Relaxed structures: Al4B2As3Sb3

One point defect at a time was put into Al4B2As3Sb3: As vacancy (next to 1 Al and 3 B); As-on-Sb antisite (next to 3 Al and 1 B); Cu interstitial. The perfect cell has 36 atoms. Its lattice was held, and the atoms relaxed.

Al4B2As3Sb3 (P3m1), relaxed in PBEsol (VASP):
{"group": "P3m1", "cell": {"a": 3.965, "c": 19.884}, "sites": [["Al", "1a", 0, 0, 0.0028], ["Al", "1a", 0, 0, 0.5108], ["Al", "1c", "2/3", "1/3", 0.3454], ["Al", "1c", "2/3", "1/3", 0.812], ["As", "1a", 0, 0, 0.6345], ["As", "1b", "1/3", "2/3", 0.7693], ["As", "1c", "2/3", "1/3", 0.4679], ["B", "1b", "1/3", "2/3", 0.1728], ["B", "1b", "1/3", "2/3", 0.6649], ["Sb", "1a", 0, 0, 0.1372], ["Sb", "1b", "1/3", "2/3", 0.2873], ["Sb", "1c", "2/3", "1/3", 0.9452]]}

A neutral As vacancy (next to 1 Al and 3 B) in Al4B2As3Sb3 (P3m1), 36-atom cell, spin-polarized, relaxed in PBEsol (VASP):
35
Lattice="5.9474 -3.4337 0 0 -6.8674 0 0 0 -19.8837" pbc="T T T"
Sb 1.955 -7.963 -18.705
Sb 0 -4.511 -18.671
Sb 3.992 -4.529 -18.705
Al 1.954 -7.782 -15.984
Al 3.994 -4.348 -15.984
Al 0 -4.172 -15.966
As 3.996 -8.886 -15.187
As 1.952 -5.452 -15.187
As 0 -1.936 -14.888
B 3.317 -8.531 -13.321
B 2.631 -5.097 -13.321
B 0 -2.258 -12.782
As 3.848 -6.634 -12.534
As 2.1 -3.2 -12.534
Al 0 -0.813 -10.893
Al 3.934 -7.186 -10.112
Al 2.013 -3.752 -10.112
As 0 -5.128 -9.697
As 4.058 -4.867 -9.364
As 1.889 -1.434 -9.364
Al 0 -4.793 -7.182
Al 4.026 -4.699 -6.931
Al 1.921 -1.266 -6.931
Sb 1.972 -5.808 -5.811
Sb 0 -2.523 -5.782
Sb 3.975 -2.375 -5.811
B 1.977 -5.775 -3.503
B 0 -2.385 -3.478
B 3.971 -2.341 -3.503
Sb 0 -0.05 -2.779
Sb 3.954 -6.924 -2.748
Sb 1.994 -3.491 -2.748
Al 0 -6.807 -0.045
Al 3.957 -6.838 -0.016
Al 1.991 -3.404 -0.016

A neutral As-on-Sb antisite (next to 3 Al and 1 B) in Al4B2As3Sb3 (P3m1), 36-atom cell, relaxed in PBEsol (VASP):
{"group": "P31m", "cell": {"a": 6.867, "c": 19.884}, "sites": [["Al", "3c", 0, 0.3307, 0.0054], ["Al", "3c", 0, 0.3341, 0.5083], ["Al", "3c", 0, 0.6665, 0.8125], ["Al", "3c", 0, 0.6868, 0.3411], ["As", "1a", 0, 0, 0.2869], ["As", "1a", 0, 0, 0.7688], ["As", "2b", "1/3", "2/3", 0.7689], ["As", "3c", 0, 0.3346, 0.6328], ["As", "3c", 0, 0.6689, 0.4646], ["B", "1a", 0, 0, 0.1807], ["B", "1a", 0, 0, 0.6639], ["B", "2b", "1/3", "2/3", 0.1748], ["B", "2b", "1/3", "2/3", 0.6642], ["Sb", "2b", "1/3", "2/3", 0.2893], ["Sb", "3c", 0, 0.3319, 0.1406], ["Sb", "3c", 0, 0.6649, 0.9465]]}

A neutral Cu interstitial in Al4B2As3Sb3 (P3m1), 36-atom cell, relaxed in PBEsol (VASP):
37
Lattice="5.9474 -3.4337 0 0 -6.8674 0 0 0 -19.8837" pbc="T T T"
Sb 5.94 -7.967 -18.972
Sb 3.973 -4.534 -18.974
Sb 1.983 -7.948 -18.644
Al 5.9 -7.866 -16.339
Al 4.012 -4.432 -16.341
Al 1.983 -7.847 -15.951
As 4.009 -9.077 -15.37
As 5.904 -5.642 -15.37
As 1.983 -5.432 -15.439
B 1.982 -4.876 -13.476
B 5.84 -5.781 -13.293
B 4.07 -2.35 -13.293
Cu 1.98 -6.682 -12.88
As 1.982 -3.016 -12.685
As 4.287 -7.193 -12.636
As 5.622 -3.761 -12.634
Al 4.002 -6.984 -10.213
Al 5.911 -3.551 -10.212
Al 1.983 -3.484 -10.239
As 0.035 -4.683 -9.364
As 3.931 -4.683 -9.364
As 1.983 -1.207 -9.351
Al 0.027 -4.619 -6.934
Al 3.939 -4.619 -6.934
Al 1.983 -1.159 -6.914
Sb 5.937 -5.752 -5.786
Sb 3.975 -2.318 -5.785
Sb 1.983 -5.744 -5.732
B 1.983 -5.723 -3.469
B 5.945 -5.727 -3.505
B 3.968 -2.294 -3.504
Sb 3.955 -6.877 -2.788
Sb 1.983 -3.41 -2.778
Sb 0.011 -0.009 -2.788
Al 0.087 -6.872 -0.122
Al 3.879 -6.873 -0.122
Al 1.982 -3.283 -0.097
